Monoclinic InSbS from first principles

The starting structure is a calculated one from the Alexandria database (agm003610078).

r2SCAN+D3(BJ): meta-GGA DFT (our DFT code), gave the structure
HSE06+D3: hybrid DFT (VASP), relaxed for itself
rVV10: plane-wave DFT (our DFT code), relaxed for itself

Computing times, on virtual CPUs of a shared AMD EPYC server
Method | k-points | One run
r2SCAN+D3(BJ) (our DFT code) | 6×6×3 | 31 s on 1 CPU
r2SCAN+D3(BJ) (VASP) | 6×6×3 | not given
rVV10 (our DFT code) | 6×6×3 | 24 s on 1 CPU
r2SCAN+D4 (VASP) | 6×6×3 | not given
mTASK (VASP) | 6×6×3 | not given
HSE06+D3 (VASP) | 4×4×2 | not given
HSEsol (VASP) | 4×4×2 | not given
One run is the wall time to compute the 6-atom cell from scratch, at fixed geometry with those k-points, plus any analysis of its bands, orbitals and charges, which differs between methods. Semilocal runs correct the energies, forces and stresses of HSE06+D3 (VASP) and HSEsol (VASP) for a coarse k-mesh, and a single run's time leaves them out.

Spin-orbit coupling is left out of the properties listed below, though the crystal holds Sb. The formation energy's elemental references include the S8 molecule. HSE06+D3 (VASP): In tests on layered crystals, this functional mostly had a layer's own lattice within 1%, but put the layers 2 to 3% too far apart. The HSE06+D3 k-mesh is coarse, which can put its gap about 0.05 eV off.

data_InSbS
_symmetry_space_group_name_H-M 'C2/m'
_symmetry_Int_Tables_number 12
_cell_length_a 12.243
_cell_length_b 3.989
_cell_length_c 7.882
_cell_angle_alpha 90
_cell_angle_beta 112.86
_cell_angle_gamma 90
loop_
_atom_site_label
_atom_site_fract_x
_atom_site_fract_y
_atom_site_fract_z
S1 0.3888 0 0.1109
In1 0.1765 0 0.1066
Sb1 0.1587 0 0.4475

At 0 K, rVV10 finds no imaginary vibration at the zone centre.

Property | Method and value
Band gap (eV) | r2SCAN+D3(BJ) gives 1.15, HSE06+D3 gives 1.53, rVV10 gives 0.54
Formation energy (eV/atom) | r2SCAN+D3(BJ) gives −0.476, rVV10 gives −0.371
Volume per atom (Å³) | r2SCAN+D3(BJ) gives 29.56, HSE06+D3 gives 30.56, rVV10 gives 30.24
Bulk modulus (GPa) | rVV10 gives 20
Harmonic-mean electron mass (m_e) | r2SCAN+D3(BJ) gives 0.199, HSE06+D3 gives 0.207, rVV10 gives 0.146
Harmonic-mean hole mass (m_e) | r2SCAN+D3(BJ) gives 0.60, HSE06+D3 gives 0.67, rVV10 gives 0.43

In r2SCAN+D3(BJ) the gap is indirect. mTASK in the program VASP disagrees on the band gap, giving 2.04 eV.